Relaxed structures: GaAlN2

In GaAlN2, every Ga atom was replaced by Y or In. Each began in the structure of GaAlN2, and the atoms and the lattice relaxed within its symmetry.

InAlN2 (P3m1), held on the lattice of GaAlN2, relaxed in PBEsol (VASP):
{"group": "P3m1", "cell": {"a": 3.147, "c": 15.278}, "sites": [["Al", "1a", 0, 0, 0.3264], ["Al", "1a", 0, 0, 0.9926], ["Al", "1b", "1/3", "2/3", 0.846], ["In", "1a", 0, 0, 0.6818], ["In", "1b", "1/3", "2/3", 0.1625], ["In", "1b", "1/3", "2/3", 0.4958], ["N", "1a", 0, 0, 0.1087], ["N", "1a", 0, 0, 0.4426], ["N", "1a", 0, 0, 0.8163], ["N", "1b", "1/3", "2/3", 0.2969], ["N", "1b", "1/3", "2/3", 0.6275], ["N", "1b", "1/3", "2/3", 0.9629]]}
